Computed properties of ZrPtSi (P4222)

ZrPtSi was modelled from HfPtSi (F-43m; itself made from TiPtGe by substitution) by replacing Hf by Zr, then rearranging the Si and Zr atoms into a pattern of space group P4222.

GPAW relaxed the cell in PBEsol, with GPAW's PBE PAW data sets, plane waves to 550 eV, Gaussian smearing of 0.1 eV. A copy was also relaxed with the machine-learned potential SevenNet-0.

Computing times, on virtual CPUs of a shared server
Method | k-points | One run
PBEsol (GPAW) | 6×6×6 | 3 min on 8 CPUs
SevenNet-0 | n/a | 2.6 s on 1 CPU
One run is the wall time to compute the 12-atom cell from scratch, at fixed geometry with those k-points, plus any analysis of its bands, orbitals and charges, which differs between methods.

The density of states is a broadened average over interpolated bands, and can be 20% or more from the value at the Fermi level itself.

The crystal is tetragonal, P4222 (No. 93), with a = 6.150 Å, c = 6.038 Å. Its sites are Si 2c (0, 1/2, 0), 2b (1/2, 1/2, 0); Zr 2a (0, 0, 0), 2d (1/2, 0, 0); Pt 4o (0.264, 0.736, 1/4).

Method | Formation energy (eV/atom) | Volume per atom (Å³) | Density of states within 0.4 eV of E_F (states/eV per atom)
PBEsol | −0.544 | 19.03 | 0.69
SevenNet-0 | −0.668 | 19.43 | n/a

It has no band gap in PBEsol, and the states at the Fermi level are mainly Zr d and Pt d.

A sample of this composition has been made, with a cell that fits Pnma (Ackerbauer, 2009).

At 0 K, SevenNet-0 finds it unstable against strain. In PBEsol another ordering, of space group F-43m, lies 513 meV/atom lower.